Relaxed structures: Ge11Si3

In Ge11Si3, one Si atom in 9 (site 2 of 3) was replaced by Al, P or In. All runs used one cell of 42 atoms, in which the atoms and the lattice relaxed.

Ge11Si3 (Cm), relaxed in PBE (GPAW):
{"group": "Cm", "cell": {"a": 6.975, "b": 4.025, "c": 23.126, "beta": 95.76}, "sites": [["Ge", "2a", 0.0003, 0, 0.001], ["Ge", "2a", 0.036, 0.5, 0.6078], ["Ge", "2a", 0.0721, 0.5, 0.7163], ["Ge", "2a", 0.1419, 0, 0.4259], ["Ge", "2a", 0.1794, 0.5, 0.038], ["Ge", "2a", 0.2853, 0, 0.856], ["Ge", "2a", 0.321, 0.5, 0.4629], ["Ge", "2a", 0.3569, 0.5, 0.571], ["Ge", "2a", 0.3925, 0, 0.1776], ["Ge", "2a", 0.4288, 0, 0.2863], ["Ge", "2a", 0.4643, 0.5, 0.893], ["Si", "2a", 0.1069, 0, 0.3204], ["Si", "2a", 0.2144, 0.5, 0.1434], ["Si", "2a", 0.2502, 0, 0.7505]]}

Al substituting for Si (site 2 of 3) in Ge11Si3 (Cm), 1 in 9, relaxed in PBE (GPAW):
42
Lattice="-6.0549 -3.4958 0.0192 6.0525 -3.4916 -0.0096 1.9635 1.1337 23.0195" pbc="T T T"
Ge 6.043 -3.496 2.449
Ge -2.03 -3.501 2.481
Ge 2.008 -3.499 2.459
Ge 2.007 -5.825 3.317
Ge -0.005 -2.331 3.31
Ge 4.028 -2.334 3.307
Si 2.001 -5.829 5.749
Si -0.014 -2.337 5.74
Si 4.021 -2.337 5.739
Ge -0.014 -4.661 6.53
Ge -2.027 -1.175 6.53
Ge 2.004 -1.171 6.521
Ge -0.023 -4.662 9.029
Ge -2.032 -1.182 9.029
Ge 1.991 -1.179 9.022
Ge -2.045 -3.509 9.885
Ge 2.009 -3.509 9.869
Ge 6.035 -3.49 9.86
Ge -2.046 -3.51 12.376
Ge 1.985 -3.509 12.358
Ge -0.029 -0.02 12.358
Ge 1.988 -5.836 13.243
Ge -0.023 -2.342 13.199
Ge 4.009 -2.345 13.233
Si 1.976 -5.843 15.693
Al -0.041 -2.353 15.685
Si 3.997 -2.352 15.683
Ge -0.038 -4.721 16.441
Ge 3.961 -4.657 16.432
Ge 2.022 -1.161 16.426
Ge -0.053 -4.709 18.941
Ge 3.964 -4.676 18.932
Ge 1.98 -1.185 18.929
Si -2.059 -3.518 19.729
Si 1.957 -3.516 19.723
Si -0.05 -0.04 19.723
Ge -2.073 -3.525 22.16
Ge 1.952 -3.522 22.152
Ge -0.057 -0.041 22.152
Ge 1.961 -5.853 22.999
Ge -0.057 -2.361 23.017
Ge 3.981 -2.36 22.989

P substituting for Si (site 2 of 3) in Ge11Si3 (Cm), 1 in 9, relaxed in PBE (GPAW):
42
Lattice="-6.0604 -3.499 0.0052 6.0674 -3.5111 -0.0026 2.0051 1.1576 22.9714" pbc="T T T"
Ge -2.021 -3.505 2.466
Ge 2.021 -3.509 2.468
Ge -0.004 -0.002 2.468
Ge -4.042 -2.334 3.309
Ge 0.001 -2.338 3.31
Ge 4.043 -2.341 3.304
Si -4.045 -2.336 5.74
Si -0.002 -2.339 5.743
Si 4.04 -2.343 5.735
Ge 0.001 -4.678 6.517
Ge 4.042 -4.678 6.514
Ge 2.022 -1.17 6.515
Ge -0.002 -4.681 9.018
Ge 4.037 -4.679 9.015
Ge 2.019 -1.172 9.016
Ge -2.013 -3.5 9.857
Ge 2.012 -3.504 9.852
Ge -0.004 -0.013 9.852
Ge 2.02 -3.513 12.347
Ge 6.059 -3.512 12.345
Ge -2.026 -3.508 12.355
Ge 2.019 -5.848 13.169
Ge 0.001 -2.338 13.199
Ge 4.038 -2.346 13.167
Si 2.012 -5.85 15.582
Si 4.032 -2.351 15.579
P -0.002 -2.339 15.635
Ge -0.001 -4.702 16.398
Ge 4.019 -4.668 16.395
Ge 2.037 -1.162 16.395
Ge -0.01 -4.672 18.9
Ge -2.026 -1.18 18.9
Ge 1.996 -1.186 18.898
Si -2.038 -3.515 19.674
Si 2.017 -3.519 19.672
Si 6.053 -3.512 19.67
Ge -2.039 -3.515 22.107
Ge 2.011 -3.519 22.106
Ge 6.05 -3.517 22.103
Ge -0.014 -2.346 22.943
Ge 4.029 -2.349 22.95
Ge -4.056 -2.342 22.955

In substituting for Si (site 2 of 3) in Ge11Si3 (Cm), 1 in 9, relaxed in PBE (GPAW):
42
Lattice="-6.0721 -3.5058 0.0192 6.0694 -3.501 -0.0096 1.9691 1.1369 23.0897" pbc="T T T"
Ge -2.027 -3.506 0.021
Ge -2.037 -3.511 2.504
Ge 2.015 -3.509 2.471
Ge 6.061 -3.504 2.462
Ge 2.012 -5.84 3.329
Ge -0.003 -2.337 3.316
Ge 4.04 -2.341 3.319
Si -0.013 -2.342 5.746
Si 2.006 -5.845 5.762
Si 4.033 -2.344 5.752
Ge -0.015 -4.67 6.536
Ge -2.03 -1.18 6.536
Ge 2.009 -1.175 6.528
Ge -0.023 -4.668 9.036
Ge -2.032 -1.188 9.036
Ge 1.994 -1.184 9.03
Ge -2.057 -3.523 9.888
Ge 2.023 -3.524 9.868
Ge 6.051 -3.49 9.858
Ge -2.063 -3.526 12.384
Ge 2.005 -3.525 12.36
Ge 6.041 -3.505 12.35
Ge -0.02 -2.347 13.124
Ge 1.993 -5.852 13.268
Ge 4.02 -2.352 13.258
Si 1.98 -5.858 15.729
In -0.042 -2.359 15.731
Si 4.008 -2.36 15.72
Ge -0.04 -4.831 16.542
Ge 3.888 -4.622 16.533
Ge 2.113 -1.115 16.524
Ge -0.055 -4.733 19.036
Ge 3.965 -4.684 19.027
Ge 1.991 -1.186 19.02
Si -2.063 -3.526 19.817
Si 1.956 -3.524 19.814
Si -0.052 -0.046 19.814
Ge -2.075 -3.533 22.25
Ge 1.952 -3.529 22.243
Ge -0.057 -0.047 22.243
Ge 1.965 -5.869 23.079
Ge 3.992 -2.367 23.069
